Computed properties of Ta2Zn3Pt3 (Pmc21)

This crystal was modelled from TaAu3 (P-6m2) by replacing Au by Zn, then making a 2 + 2 superlattice of Zn and Pt (11-20) planes.

The geometry is from r2SCAN (500 eV cutoff) under symmetry constraints. Values from the hybrid HSE06, the machine-learned potential MACE-MPA-0 and the hybrid HISS follow a separate relaxation.

Computing times, on virtual CPUs of a shared AMD EPYC server
Method | k-points | One run
r2SCAN | 6×5×3 | 2 min on 1 CPU
r2SCAN+SOC | 6×5×3 | 2.8 min on 2 CPUs
HSE06 | 6×5×3 | 94 s on 6 CPUs
HISS | 6×5×3 | 1.7 min on 6 CPUs
MACE-MPA-0 | n/a | under 1 s on 1 CPU
One run is the wall time to compute the 16-atom cell from scratch, at fixed geometry with those k-points, plus any analysis of its bands, orbitals and charges, which differs between methods.

HSE06 tends to make a metal's bands too wide and its moments too large, so a GGA is often nearer to measurement. HISS tends to make a metal's bands too wide and its moments too large, so a GGA is often nearer to measurement. HISS is a doubly range-separated hybrid on PBE, with exact exchange only at middle range. The density of states is a broadened average over interpolated bands, and can be 20% or more from the value at the Fermi level itself.

The crystal is orthorhombic (Pmc21). Its primitive cell in extended XYZ format, in Å:
16
Lattice="0 4.9437 0 0 0 5.4995 9.1255 0 0" pbc="T T T"
Ta 0 4.902 5.498
Ta 0 4.883 2.766
Ta 0 2.431 1.376
Ta 0 2.411 4.108
Pt 4.563 0.05 5.333
Pt 4.563 2.522 1.541
Pt 6.89 3.292 5.395
Pt 6.89 0.82 1.48
Pt 2.235 3.292 5.395
Pt 2.235 0.82 1.48
Zn 4.563 0.056 2.596
Zn 4.563 2.527 4.279
Zn 6.738 3.298 2.66
Zn 6.738 0.826 4.214
Zn 2.387 3.298 2.66
Zn 2.387 0.826 4.214

Property | Method and value
Formation energy (eV/atom) | r2SCAN gives −0.338, HSE06 gives −0.392, MACE-MPA-0 gives −0.296
Volume per atom (Å³) | r2SCAN gives 15.51, HSE06 gives 15.65, MACE-MPA-0 gives 15.79, HISS gives 15.52
Bulk modulus (GPa) | MACE-MPA-0 gives 140
Density of states within 0.4 eV of E_F (states/eV per atom) | r2SCAN gives 0.50, HSE06 gives 0.42, HISS gives 0.39

It has no band gap in r2SCAN, and the states at the Fermi level are mainly Ta d and Pt d. It has none in HSE06 or HISS either.

At 0 K, MACE-MPA-0 finds no imaginary vibration in a supercell of 64 atoms.